Ba3TiAl2O9 (P-3m1)

This crystal was modelled from Sr3TiAl2O9 (P-3m1) by replacing Sr by Ba.

Method
We optimised the atoms and lattice with plane-wave r2SCAN in our DFT code, keeping the symmetry. We then ran PBEsol+U (VASP; U = 4.2 eV on Ti d) on the result. For comparison we relaxed it with the hybrid HSE06 (our DFT code) and PBEsol (our DFT code).

Computing times, on virtual CPUs of a shared AMD EPYC server
Method | k-points | One run
r2SCAN (our DFT code) | 7×7×5 | 1.9 min on 1 CPU
PBEsol (our DFT code) | 7×7×5 | 68 s on 1 CPU
PBEsol+U (VASP) | 7×7×5 | not given
SCAN (VASP) | 7×7×5 | not given
TASK (VASP) | 7×7×5 | not given
HSE06 (our DFT code) | 7×7×5 | 1.7 min on 12 CPUs
One run is the wall time to compute the 15-atom cell from scratch, at fixed geometry with those k-points, plus any analysis of its bands, orbitals and charges, which differs between methods.

r2SCAN tends to overstate a metal's moments. HSE06 tends to make a metal's bands too wide and its moments too large, so a GGA is often nearer to measurement. The density of states is a broadened average over interpolated bands, and can be 20% or more from the value at the Fermi level itself. The spins were started parallel, and another order may lie lower. A review of the runs doubts the spin moment per atom and density of states from PBEsol+U (VASP) and SCAN (VASP), as a missing or small moment may come from starting with too little spin, or none.

Properties
Property | r2SCAN | HSE06 | PBEsol | PBEsol+U
Formation energy (eV/atom) | −2.962 | −2.710 | −2.818 | n/a
Spin moment per atom (μB) | 0.13 | 0.13 | 0.13 | 0.00
Volume per atom (Å³) | 12.26 | 12.23 | 12.05 | n/a
Density of states within 0.4 eV of E_F (states/eV per atom) | 0.49 | 0.16 | 0.59 | 0.71

It has no band gap in r2SCAN, and the states at the Fermi level are mainly O p. It has none in HSE06 either. In VASP, PBEsol converged to another spin state.

Stability
At 0 K, r2SCAN finds no imaginary vibration at the zone centre, though the machine-learned potential MACE-MPA-0 finds it unstable, with imaginary vibration at the zone centre (down to 49i cm⁻¹).

Structure
The crystal is trigonal, P-3m1 (No. 164), with a = 5.574 Å, c = 6.834 Å. Its sites are O 3e (0, 1/2, 0), 6i (0.3365, 0.1682, 0.331); Al 2d (2/3, 1/3, 0.166); Ti 1b (0, 0, 1/2); Ba 1a (0, 0, 0), 2d (1/3, 2/3, 0.333).